Relaxed structures: LaCoC2

In LaCoC2, one Co atom in 8 was replaced by Mn or Ni. All runs used one cell of 32 atoms, in which the atoms and the lattice relaxed.

LaCoC2 (Cc), relaxed in BEEF-vdW (VASP):
{"group": "Cc", "cell": {"a": 5.486, "b": 5.487, "c": 7.482, "beta": 102.27}, "sites": [["C", "4a", 0.3316, 0.1777, 0.7723], ["C", "4a", 0.4822, 0.0769, 0.9228], ["Co", "4a", 0.0586, 0.4266, 0.6923], ["La", "4a", 0.4997, 0.4246, 0.5004]]}

LaCoC2 (Cc), relaxed in r2SCAN+rVV10 (our DFT code):
{"group": "Cc", "cell": {"a": 5.446, "b": 5.447, "c": 7.386, "beta": 102.27}, "sites": [["C", "4a", 0.3312, 0.1778, 0.7713], ["C", "4a", 0.4833, 0.0764, 0.9237], ["Co", "4a", 0.0578, 0.4273, 0.6932], ["La", "4a", 0.4998, 0.4251, 0.4997]]}

LaCoC2 (Cc), relaxed in HISS (our DFT code):
{"group": "Cc", "cell": {"a": 5.427, "b": 5.433, "c": 7.376, "beta": 102.51}, "sites": [["C", "4a", 0.3339, 0.1715, 0.7697], ["C", "4a", 0.4846, 0.0757, 0.9224], ["Co", "4a", 0.0557, 0.425, 0.6942], ["La", "4a", 0.4979, 0.424, 0.5015]]}

LaCoC2 (Cc), relaxed in HSE06 (our DFT code):
{"group": "Cc", "cell": {"a": 5.436, "b": 5.44, "c": 7.378, "beta": 102.37}, "sites": [["C", "4a", 0.3328, 0.1735, 0.7702], ["C", "4a", 0.4842, 0.0754, 0.9229], ["Co", "4a", 0.0567, 0.4255, 0.6935], ["La", "4a", 0.4984, 0.4248, 0.5011]]}

Mn substituting for Co in LaCoC2 (Cc), 1 in 8, spin-polarized, relaxed in r2SCAN (our DFT code):
32
Lattice="5.5154 5.5197 -0.0045 -5.4358 5.4401 -0.0093 3.8831 0.0191 7.2686" pbc="T T T"
La 2.751 3.171 0.006
La 0.044 5.885 -0.006
C -2.696 5.908 0.504
C 0.03 8.627 0.533
C -0.004 3.16 0.553
C 2.748 5.914 0.561
C -2.105 6.461 1.62
C 0.612 9.189 1.635
C 0.577 3.708 1.653
C 3.332 6.469 1.659
Co -0.802 2.326 2.24
Mn -3.486 5.07 2.223
Co 1.965 5.088 2.224
Co -0.742 7.817 2.196
La 1.965 2.358 3.65
La -0.746 5.064 3.649
La 4.685 5.086 3.658
La 1.986 7.796 3.654
C 1.946 5.066 4.178
C -0.773 7.793 4.164
C 4.705 7.826 4.195
C 2.003 10.558 4.195
C 2.534 4.518 5.286
C -0.188 7.246 5.271
C 5.291 7.264 5.292
C 2.575 10.001 5.315
Co 1.186 5.894 5.833
Co 3.897 3.158 5.858
Co 6.66 5.908 5.882
Co 3.929 8.629 5.872
La 1.183 3.132 7.238
La 3.876 0.441 7.253

Mn substituting for Co in LaCoC2 (Cc), 1 in 8, spin-polarized, relaxed in PBEsol (our DFT code) (doubtful):
32
Lattice="5.428 5.4301 0.0122 -5.3911 5.3932 -0.0187 3.8536 0.0087 7.2115" pbc="T T T"
La -0.003 0.401 0.004
La 2.707 3.108 0.021
La 0.009 5.811 0.003
C -0.019 3.116 0.545
C -2.707 5.819 0.508
C 0 8.516 0.535
C 2.695 5.824 0.556
C 0.569 3.676 1.648
C -2.113 6.385 1.633
C 0.607 9.106 1.624
C 3.288 6.393 1.655
Co -0.795 2.314 2.214
Mn -3.467 5.027 2.207
Co 1.924 5.03 2.211
Co -0.758 7.737 2.189
La 1.933 2.313 3.619
La -0.771 5.01 3.613
La 4.632 5.021 3.625
La 1.941 7.716 3.616
C 1.915 5.005 4.139
C -0.781 7.708 4.126
C 1.951 10.415 4.147
C 4.631 7.712 4.156
C 2.506 4.448 5.247
C -0.192 7.152 5.235
C 5.223 7.143 5.258
C 2.523 9.854 5.277
Co 3.848 3.103 5.82
Co 1.16 5.814 5.795
Co 6.566 5.802 5.843
Co 3.866 8.502 5.812
La 1.156 3.102 7.199

Mn substituting for Co in LaCoC2 (Cc), 1 in 8, spin-polarized, relaxed in BEEF-vdW (VASP):
32
Lattice="5.5114 5.5161 -0.0028 -5.4758 5.4804 -0.0022 3.8922 0.0094 7.3255" pbc="T T T"
La 2.754 3.166 0.007
La 0.013 5.913 -0.003
C -2.746 5.921 0.538
C -0.018 3.171 0.567
C 2.736 5.92 0.567
C 0.001 8.66 0.557
C 0.602 9.243 1.642
C 0.564 3.721 1.669
C -2.157 6.477 1.66
C 3.323 6.484 1.664
Co 1.946 5.098 2.25
Co -0.777 7.852 2.232
Co -0.82 2.338 2.261
Mn -3.532 5.098 2.259
La 1.963 2.347 3.671
La -0.776 5.081 3.674
La 4.69 5.089 3.669
La 1.966 7.822 3.669
C 1.935 5.08 4.22
C -0.802 7.827 4.214
C 4.692 7.829 4.228
C 1.974 10.576 4.223
C 2.521 4.532 5.327
C -0.219 7.278 5.32
C 5.276 7.269 5.328
C 2.541 10.025 5.351
Co 3.888 3.166 5.916
Co 1.157 5.92 5.9
Co 6.647 5.902 5.926
Co 3.899 8.65 5.913
La 3.889 0.432 7.318
La 1.163 3.16 7.311

Mn substituting for Co in LaCoC2 (Cc), 1 in 8, spin-polarized, relaxed in r2SCAN+rVV10 (our DFT code):
32
Lattice="5.497 5.5008 -0.0038 -5.418 5.4217 -0.0097 3.8709 0.0191 7.2534" pbc="T T T"
La 2.741 3.159 0.007
La 0.043 5.864 -0.005
C -2.689 5.886 0.503
C 0.029 8.596 0.531
C -0.006 3.148 0.551
C 2.738 5.893 0.559
C -2.097 6.439 1.62
C 0.613 9.16 1.633
C 0.576 3.697 1.652
C 3.323 6.449 1.657
Co -0.799 2.319 2.234
Mn -3.474 5.052 2.217
Co 1.959 5.071 2.218
Co -0.739 7.791 2.191
La 1.958 2.35 3.642
La -0.744 5.048 3.643
La 1.979 7.77 3.646
La 4.669 5.069 3.651
C 1.939 5.05 4.167
C -0.771 7.768 4.154
C 4.689 7.8 4.184
C 1.996 10.523 4.184
C 2.527 4.502 5.277
C -0.185 7.221 5.262
C 5.276 7.238 5.281
C 2.568 9.964 5.304
Co 3.885 3.147 5.846
Co 1.183 5.874 5.822
Co 6.638 5.887 5.87
Co 3.916 8.599 5.858
La 3.863 0.439 7.239
La 1.178 3.122 7.224

Ni substituting for Co in LaCoC2 (Cc), 1 in 8, relaxed in r2SCAN (our DFT code):
32
Lattice="5.4688 5.47 0.0008 -5.4628 5.4641 -0.0008 3.874 0.0021 7.2456" pbc="T T T"
La -0.014 0.416 0.002
C -2.734 5.906 0.541
C -0.026 8.623 0.547
C -0.031 3.147 0.554
C 2.707 5.888 0.56
C -2.147 6.457 1.623
C 0.557 3.699 1.654
C 3.296 6.442 1.661
C 0.552 9.156 1.659
Co -0.806 2.336 2.226
Ni -3.528 5.069 2.22
Co 1.934 5.072 2.217
Co -0.803 7.796 2.218
La 1.935 2.336 3.63
La -0.776 5.051 3.632
La 4.656 5.055 3.641
La 1.94 7.768 3.642
C 1.911 5.046 4.177
C -0.822 7.779 4.177
C 4.644 7.785 4.176
C 1.915 10.543 4.197
C 2.498 4.492 5.279
C -0.239 7.222 5.278
C 5.229 7.241 5.28
C 2.507 9.966 5.274
Co 3.862 3.127 5.844
Co 1.124 5.848 5.846
Co 3.858 8.608 5.848
Co 6.604 5.873 5.852
La 1.151 3.126 7.244
La 6.598 3.162 7.244
La 3.89 5.872 7.243

Ni substituting for Co in LaCoC2 (Cc), 1 in 8, relaxed in PBEsol (our DFT code):
32
Lattice="5.4102 5.4082 0.0153 -5.4047 5.4026 -0.0156 3.8521 0.0017 7.2071" pbc="T T T"
La -0.017 0.401 0.007
La -2.7 3.081 -0.005
La 2.691 3.112 0.011
La 0.009 5.795 0.001
C -0.03 3.109 0.543
C -2.706 5.833 0.524
C -0.024 8.521 0.537
C 2.68 5.818 0.554
C 0.564 3.669 1.646
C -2.114 6.392 1.611
C 3.273 6.381 1.659
C 0.559 9.063 1.651
Co -0.793 2.319 2.208
Ni -3.488 5.016 2.198
Co 1.916 5.022 2.207
Co -0.79 7.714 2.203
La 1.921 2.32 3.614
La -0.765 5.005 3.609
La 4.611 5.009 3.631
La 1.922 7.691 3.626
C 1.902 4.994 4.146
C -0.803 7.697 4.142
C 4.605 7.701 4.154
C 1.903 10.426 4.168
C -0.214 7.13 5.244
C 2.503 9.841 5.248
C 2.494 4.433 5.251
C 5.197 7.147 5.259
Co 3.834 3.085 5.815
Co 1.124 5.775 5.81
Co 6.546 5.8 5.829
Co 3.831 8.501 5.818

Ni substituting for Co in LaCoC2 (Cc), 1 in 8, relaxed in BEEF-vdW (VASP):
32
Lattice="5.4923 5.4929 -0.0023 -5.4861 5.4867 0.003 3.886 0.0027 7.3227" pbc="T T T"
C -0.027 3.162 0.565
C -2.742 5.933 0.551
C 2.722 5.914 0.57
C -0.022 8.661 0.558
C -2.155 6.485 1.635
C 0.56 3.716 1.666
C 3.311 6.47 1.671
C 0.554 9.194 1.671
Co 1.934 5.089 2.247
Co -0.818 2.342 2.258
Ni -3.551 5.084 2.253
Co -0.813 7.825 2.251
La 1.943 2.345 3.664
La -0.779 5.069 3.67
La 4.675 5.074 3.673
La 1.948 7.798 3.677
C 1.921 5.066 4.227
C -0.824 7.811 4.229
C 4.665 7.815 4.224
C 1.923 10.588 4.249
C 2.507 4.511 5.329
C -0.242 7.253 5.33
C 5.249 7.27 5.33
C 2.515 10.007 5.325
Co 3.869 3.145 5.912
Co 1.119 5.876 5.916
Co 6.62 5.902 5.919
Co 3.865 8.647 5.917
La 3.872 0.424 7.317
La 1.153 3.141 7.318
La 6.622 3.177 7.313
La 3.903 5.9 7.316

Ni substituting for Co in LaCoC2 (Cc), 1 in 8, relaxed in r2SCAN+rVV10 (our DFT code):
32
Lattice="5.4504 5.451 0.0017 -5.4451 5.4457 -0.0022 3.8627 0.0015 7.2312" pbc="T T T"
La -0.014 0.414 0.002
C -2.727 5.884 0.538
C -0.027 8.593 0.544
C -0.032 3.136 0.551
C 2.698 5.867 0.557
C -2.139 6.436 1.621
C 0.557 3.688 1.652
C 3.286 6.421 1.659
C 0.552 9.126 1.657
Co -0.803 2.328 2.221
Ni -3.516 5.052 2.214
Co 1.927 5.055 2.213
Co -0.8 7.769 2.214
La 1.929 2.329 3.622
La -0.774 5.035 3.624
La 4.641 5.038 3.633
La 1.932 7.742 3.635
C 1.905 5.03 4.167
C -0.82 7.754 4.167
C 4.628 7.759 4.167
C 1.908 10.507 4.186
C 2.492 4.475 5.27
C -0.236 7.196 5.269
C 5.214 7.214 5.271
C 2.5 9.929 5.264
Co 3.851 3.116 5.831
Co 1.121 5.827 5.833
Co 6.583 5.852 5.839
Co 3.847 8.577 5.836
La 1.147 3.115 7.229
La 6.577 3.149 7.231
La 3.877 5.85 7.229

Ni substituting for Co in LaCoC2 (Cc), 1 in 8, relaxed in HSE06 (our DFT code):
32
Lattice="5.4377 5.4452 -0.003 -5.4402 5.4476 0.0047 3.8487 0.0002 7.2169" pbc="T T T"
C -2.73 5.883 0.549
C -0.04 3.13 0.557
C 2.682 5.857 0.563
C -0.039 8.588 0.551
C -2.146 6.421 1.624
C 0.54 3.663 1.657
C 3.265 6.396 1.663
C 0.539 9.11 1.661
Co -0.801 2.318 2.222
Co 1.924 5.039 2.209
Ni -3.505 5.051 2.206
Co -0.797 7.761 2.211
La 1.927 2.326 3.608
La -0.765 5.028 3.615
La 4.631 5.029 3.616
La 1.931 7.729 3.617
C 1.887 5.029 4.17
C -0.833 7.754 4.169
C 4.603 7.758 4.164
C 1.894 10.514 4.181
C 2.469 4.491 5.271
C -0.259 7.213 5.27
C 5.181 7.23 5.269
C 2.469 9.949 5.261
Co 3.842 3.121 5.815
Co 1.118 5.832 5.822
Co 6.565 5.857 5.824
Co 3.83 8.582 5.819
La 3.836 0.416 7.209
La 1.145 3.111 7.208
La 6.564 3.151 7.198
La 3.87 5.846 7.206
